Relaxed structures: AlTe

Hydrostatic pressure was applied to AlTe. The atoms and the lattice relaxed at each pressure.

AlTe (R3m), relaxed in LDA (VASP):
{"group": "R3m", "cell": {"a": 4.04, "c": 25.344}, "sites": [["Al", "3a", 0, 0, 0.0959], ["Al", "3a", 0, 0, 0.9954], ["Te", "3a", 0, 0, 0.2782], ["Te", "3a", 0, 0, 0.4799]]}

AlTe (R3m), at 1.5 GPa, relaxed in r2SCAN+D3(BJ) (VASP):
{"group": "R3m", "cell": {"a": 4.035, "c": 25.189}, "sites": [["Al", "3a", 0, 0, 0.0047], ["Al", "3a", 0, 0, 0.904], ["Te", "3a", 0, 0, 0.5203], ["Te", "3a", 0, 0, 0.7216]]}

AlTe (R3m), at 1.5 GPa, relaxed in rev-vdW-DF2 (Quantum ESPRESSO):
{"group": "R3m", "cell": {"a": 4.051, "c": 25.133}, "sites": [["Al", "3a", 0, 0, 0.0964], ["Al", "3a", 0, 0, 0.9948], ["Te", "3a", 0, 0, 0.2769], ["Te", "3a", 0, 0, 0.4812]]}

AlTe (R3m), at 1.5 GPa, relaxed in LDA (VASP):
{"group": "R3m", "cell": {"a": 3.997, "c": 24.655}, "sites": [["Al", "3a", 0, 0, 0.0969], ["Al", "3a", 0, 0, 0.9944], ["Te", "3a", 0, 0, 0.2755], ["Te", "3a", 0, 0, 0.4826]]}

AlTe (R3m), at 3 GPa, relaxed in r2SCAN+D3(BJ) (VASP):
{"group": "R3m", "cell": {"a": 3.998, "c": 24.709}, "sites": [["Al", "3a", 0, 0, 0.0966], ["Al", "3a", 0, 0, 0.9947], ["Te", "3a", 0, 0, 0.2766], ["Te", "3a", 0, 0, 0.4815]]}

AlTe (R3m), at 3 GPa, relaxed in rev-vdW-DF2 (Quantum ESPRESSO):
{"group": "R3m", "cell": {"a": 4.01, "c": 24.671}, "sites": [["Al", "3a", 0, 0, 0.0057], ["Al", "3a", 0, 0, 0.903], ["Te", "3a", 0, 0, 0.517], ["Te", "3a", 0, 0, 0.7248]]}

AlTe (R3m), at 3 GPa, relaxed in LDA (VASP):
{"group": "R3m", "cell": {"a": 3.959, "c": 24.265}, "sites": [["Al", "3a", 0, 0, 0.0061], ["Al", "3a", 0, 0, 0.9027], ["Te", "3a", 0, 0, 0.5158], ["Te", "3a", 0, 0, 0.7261]]}

AlTe (R3m), at 6 GPa, relaxed in r2SCAN+D3(BJ) (VASP):
{"group": "R3m", "cell": {"a": 3.932, "c": 24.115}, "sites": [["Al", "3a", 0, 0, 0.0972], ["Al", "3a", 0, 0, 0.9941], ["Te", "3a", 0, 0, 0.2744], ["Te", "3a", 0, 0, 0.4838]]}

AlTe (R3m), at 6 GPa, relaxed in rev-vdW-DF2 (Quantum ESPRESSO):
{"group": "R3m", "cell": {"a": 3.939, "c": 24.108}, "sites": [["Al", "3a", 0, 0, 0.0063], ["Al", "3a", 0, 0, 0.9025], ["Te", "3a", 0, 0, 0.5148], ["Te", "3a", 0, 0, 0.727]]}

AlTe (R3m), at 6 GPa, relaxed in LDA (VASP):
{"group": "R3m", "cell": {"a": 3.892, "c": 23.784}, "sites": [["Al", "3a", 0, 0, 0.0065], ["Al", "3a", 0, 0, 0.9023], ["Te", "3a", 0, 0, 0.5137], ["Te", "3a", 0, 0, 0.728]]}
